Relaxed structures: Si4Ge3Sn

In Si4Ge3Sn, every Si atom was replaced by V, Ta or Pb. Each began in the structure of Si4Ge3Sn, and the atoms and the lattice relaxed within its symmetry.

Si4Ge3Sn (Cm), relaxed in r2SCAN:
{"group": "Cm", "cell": {"a": 14.362, "b": 4.008, "c": 6.557, "beta": 95.46}, "sites": [["Ge", "2a", 0.0471, 0, 0.8477], ["Ge", "2a", 0.4392, 0.5, 0.1144], ["Ge", "2a", 0.4439, 0, 0.3437], ["Si", "2a", 0.0643, 0.5, 0.6405], ["Si", "2a", 0.2327, 0.5, 0.5971], ["Si", "2a", 0.2799, 0, 0.4423], ["Si", "2a", 0.2872, 0.5, 0.9401], ["Sn", "2a", 0.2057, 0, 0.0742]]}

Pb4Ge3Sn (Cm), unstable to distortion according to a learned potential, relaxed in r2SCAN:
{"group": "Cm", "cell": {"a": 17.601, "b": 3.228, "c": 8.727, "beta": 91.77}, "sites": [["Ge", "2a", 0.0645, 0, 0.0441], ["Ge", "2a", 0.4319, 0, 0.6441], ["Ge", "2a", 0.4462, 0.5, 0.876], ["Pb", "2a", 0.0168, 0.5, 0.3192], ["Pb", "2a", 0.1979, 0.5, 0.3484], ["Pb", "2a", 0.2714, 0, 0.6487], ["Pb", "2a", 0.3564, 0.5, 0.1454], ["Sn", "2a", 0.215, 0, 0.9741]]}

Pb4Ge3Sn (Cm), unstable to distortion according to a learned potential, relaxed in PBEsol:
{"group": "Cm", "cell": {"a": 17.896, "b": 3.178, "c": 8.42, "beta": 93.07}, "sites": [["Ge", "2a", 0.0657, 0, 0.044], ["Ge", "2a", 0.4279, 0, 0.6326], ["Ge", "2a", 0.4445, 0.5, 0.8757], ["Pb", "2a", 0.0171, 0.5, 0.3333], ["Pb", "2a", 0.1954, 0.5, 0.3323], ["Pb", "2a", 0.2718, 0, 0.6433], ["Pb", "2a", 0.3617, 0.5, 0.1579], ["Sn", "2a", 0.2159, 0, 0.981]]}

Pb4Ge3Sn (Cm), unstable to distortion according to a learned potential, relaxed in HSE06:
{"group": "Cm", "cell": {"a": 17.269, "b": 3.265, "c": 8.821, "beta": 91.18}, "sites": [["Ge", "2a", 0.0535, 0, 0.1195], ["Ge", "2a", 0.0659, 0.5, 0.3556], ["Ge", "2a", 0.4339, 0.5, 0.9501], ["Pb", "2a", 0.152, 0, 0.8583], ["Pb", "2a", 0.2297, 0.5, 0.3587], ["Pb", "2a", 0.3002, 0, 0.6358], ["Pb", "2a", 0.4833, 0, 0.6851], ["Sn", "2a", 0.2814, 0.5, 0.0369]]}
